Relaxed structures: Y2ScInN4

The Sc and Y atoms of Y2ScInN4 were arranged in different patterns on the sites that they share. All patterns used one cell of 16 atoms with 6 of these sites, and the atoms and the lattice relaxed.

Y2ScInN4 (Pmmm), relaxed in HSE06 (VASP):
{"group": "Pmmm", "cell": {"a": 3.362, "b": 4.721, "c": 6.702}, "sites": [["In", "1h", 0.5, 0.5, 0.5], ["N", "1b", 0.5, 0, 0], ["N", "1d", 0.5, 0, 0.5], ["N", "2r", 0, 0.5, 0.237], ["Sc", "1f", 0.5, 0.5, 0], ["Y", "2q", 0, 0, 0.2495]]}

Y2ScInN4 (Fmmm), relaxed in PBEsol (VASP):
{"group": "Fmmm", "cell": {"a": 6.695, "b": 9.496, "c": 13.207}, "sites": [["In", "8e", 0.25, 0.25, 0], ["N", "8d", 0.25, 0, 0.25], ["N", "8g", 0.2352, 0, 0], ["N", "16m", 0, 0.2444, 0.1244], ["Sc", "8i", 0, 0, 0.1203], ["Y", "8f", 0.25, 0.25, 0.25], ["Y", "8i", 0, 0, 0.3764]]}

Y2ScInN4 (Fmmm), relaxed in r2SCAN (VASP):
{"group": "Fmmm", "cell": {"a": 6.736, "b": 9.557, "c": 13.313}, "sites": [["In", "8e", 0.25, 0.25, 0], ["N", "8d", 0.25, 0, 0.25], ["N", "8g", 0.2357, 0, 0], ["N", "16m", 0, 0.2444, 0.1236], ["Sc", "8i", 0, 0, 0.1198], ["Y", "8f", 0.25, 0.25, 0.25], ["Y", "8i", 0, 0, 0.3762]]}

Y2ScInN4 (C2), relaxed in PBEsol (VASP):
{"group": "C2", "cell": {"a": 6.703, "b": 13.282, "c": 5.785, "beta": 125.32}, "sites": [["In", "2b", 0, 0.2517, 0.5], ["In", "2b", 0, 0.746, 0.5], ["N", "4c", 0.2377, 0.6224, 0.4875], ["N", "4c", 0.2382, 0.5031, 0.9889], ["N", "4c", 0.243, 0.3799, 0.4998], ["N", "4c", 0.2433, 0.7463, 0.0002], ["Sc", "2a", 0, 0.6237, 0], ["Sc", "2b", 0, 0.5019, 0.5], ["Y", "2a", 0, 0.1258, 0], ["Y", "2a", 0, 0.3743, 0], ["Y", "2a", 0, 0.8714, 0], ["Y", "2b", 0, 0.0019, 0.5]]}

Y2ScInN4 (C2), relaxed in r2SCAN (VASP):
{"group": "C2", "cell": {"a": 6.746, "b": 13.381, "c": 5.824, "beta": 125.31}, "sites": [["In", "2b", 0, 0.2519, 0.5], ["In", "2b", 0, 0.7457, 0.5], ["N", "4c", 0.2378, 0.6231, 0.4876], ["N", "4c", 0.2382, 0.503, 0.9886], ["N", "4c", 0.2433, 0.3788, 0.4998], ["N", "4c", 0.2435, 0.7463, 0.0003], ["Sc", "2a", 0, 0.6242, 0], ["Sc", "2b", 0, 0.502, 0.5], ["Y", "2a", 0, 0.126, 0], ["Y", "2a", 0, 0.3746, 0], ["Y", "2a", 0, 0.8713, 0], ["Y", "2b", 0, 0.0019, 0.5]]}

Y2ScInN4 (Pmm2), relaxed in HSE06 (VASP):
{"group": "Pmm2", "cell": {"a": 3.342, "b": 4.778, "c": 6.627}, "sites": [["In", "1d", 0.5, 0.5, 0.5031], ["N", "1b", 0, 0.5, 0.2504], ["N", "1b", 0, 0.5, 0.7449], ["N", "1c", 0.5, 0, 0.5141], ["N", "1c", 0.5, 0, 0.9882], ["Sc", "1a", 0, 0, 0.7482], ["Y", "1a", 0, 0, 0.2587], ["Y", "1d", 0.5, 0.5, 0.9924]]}

Y2ScInN4 (Pmm2), relaxed in PBEsol (VASP):
{"group": "Pmm2", "cell": {"a": 3.336, "b": 4.765, "c": 6.601}, "sites": [["In", "1d", 0.5, 0.5, 0.5029], ["N", "1b", 0, 0.5, 0.2479], ["N", "1b", 0, 0.5, 0.7459], ["N", "1c", 0.5, 0, 0.5144], ["N", "1c", 0.5, 0, 0.9877], ["Sc", "1a", 0, 0, 0.7495], ["Y", "1a", 0, 0, 0.2594], ["Y", "1d", 0.5, 0.5, 0.9922]]}
